Relaxed structures: CdCr2Se4

In CdCr2Se4, one Cr atom in 8 was replaced by Ti or Pb. All runs used one cell of 28 atoms, in which the atoms and the lattice relaxed.

Ti substituting for Cr in CdCr2Se4 (I41/amd), 1 in 8, spin-polarized, relaxed in r2SCAN (VASP):
{"group": "P2/m", "cell": {"a": 7.661, "b": 7.684, "c": 10.825, "beta": 90.33}, "sites": [["Cd", "2m", 0.2539, 0, 0.8735], ["Cd", "2n", 0.2523, 0.5, 0.6223], ["Cr", "1c", 0, 0, 0.5], ["Cr", "1e", 0.5, 0.5, 0], ["Cr", "1g", 0.5, 0, 0.5], ["Cr", "4o", 0.2496, 0.2497, 0.2508], ["Se", "2m", 0.0288, 0, 0.2646], ["Se", "2m", 0.4685, 0, 0.2657], ["Se", "2n", 0.0282, 0.5, 0.2404], ["Se", "2n", 0.4693, 0.5, 0.2358], ["Se", "4o", 0.2502, 0.2193, 0.4854], ["Se", "4o", 0.2541, 0.2755, 0.0146], ["Ti", "1b", 0, 0.5, 0]]}

Ti substituting for Cr in CdCr2Se4 (I41/amd), 1 in 8, spin-polarized, relaxed in PBEsol (VASP):
{"group": "P2/m", "cell": {"a": 7.576, "b": 7.601, "c": 10.689, "beta": 90.52}, "sites": [["Cd", "2m", 0.2554, 0, 0.8724], ["Cd", "2n", 0.2541, 0.5, 0.6216], ["Cr", "1c", 0, 0, 0.5], ["Cr", "1e", 0.5, 0.5, 0], ["Cr", "1g", 0.5, 0, 0.5], ["Cr", "4o", 0.2483, 0.25, 0.2503], ["Se", "2m", 0.0299, 0, 0.2652], ["Se", "2m", 0.4654, 0, 0.2661], ["Se", "2n", 0.0281, 0.5, 0.2403], ["Se", "2n", 0.4664, 0.5, 0.2352], ["Se", "4o", 0.2501, 0.2174, 0.4846], ["Se", "4o", 0.254, 0.2771, 0.0145], ["Ti", "1b", 0, 0.5, 0]]}

Pb substituting for Cr in CdCr2Se4 (I41/amd), 1 in 8, spin-polarized, relaxed in r2SCAN (VASP):
{"group": "P2/m", "cell": {"a": 7.791, "b": 7.686, "c": 10.913, "beta": 91.16}, "sites": [["Cd", "2m", 0.257, 0, 0.8693], ["Cd", "2n", 0.2497, 0.5, 0.6219], ["Cr", "1b", 0, 0.5, 0], ["Cr", "1c", 0, 0, 0.5], ["Cr", "1g", 0.5, 0, 0.5], ["Cr", "4o", 0.2403, 0.2484, 0.2553], ["Pb", "1e", 0.5, 0.5, 0], ["Se", "2m", 0.0233, 0, 0.2695], ["Se", "2m", 0.463, 0, 0.2655], ["Se", "2n", 0.022, 0.5, 0.2363], ["Se", "2n", 0.4513, 0.5, 0.2624], ["Se", "4o", 0.2224, 0.2614, 0.0235], ["Se", "4o", 0.2476, 0.2162, 0.488]]}

Pb substituting for Cr in CdCr2Se4 (I41/amd), 1 in 8, spin-polarized, relaxed in PBEsol (VASP):
{"group": "P2/m", "cell": {"a": 7.71, "b": 7.584, "c": 10.781, "beta": 91.38}, "sites": [["Cd", "2m", 0.2594, 0, 0.869], ["Cd", "2n", 0.2497, 0.5, 0.6227], ["Cr", "1b", 0, 0.5, 0], ["Cr", "1c", 0, 0, 0.5], ["Cr", "1g", 0.5, 0, 0.5], ["Cr", "4o", 0.2393, 0.2485, 0.2552], ["Pb", "1e", 0.5, 0.5, 0], ["Se", "2m", 0.0237, 0, 0.2702], ["Se", "2m", 0.4601, 0, 0.2663], ["Se", "2n", 0.0229, 0.5, 0.2352], ["Se", "2n", 0.4473, 0.5, 0.2637], ["Se", "4o", 0.2198, 0.2612, 0.0253], ["Se", "4o", 0.2474, 0.2146, 0.4875]]}
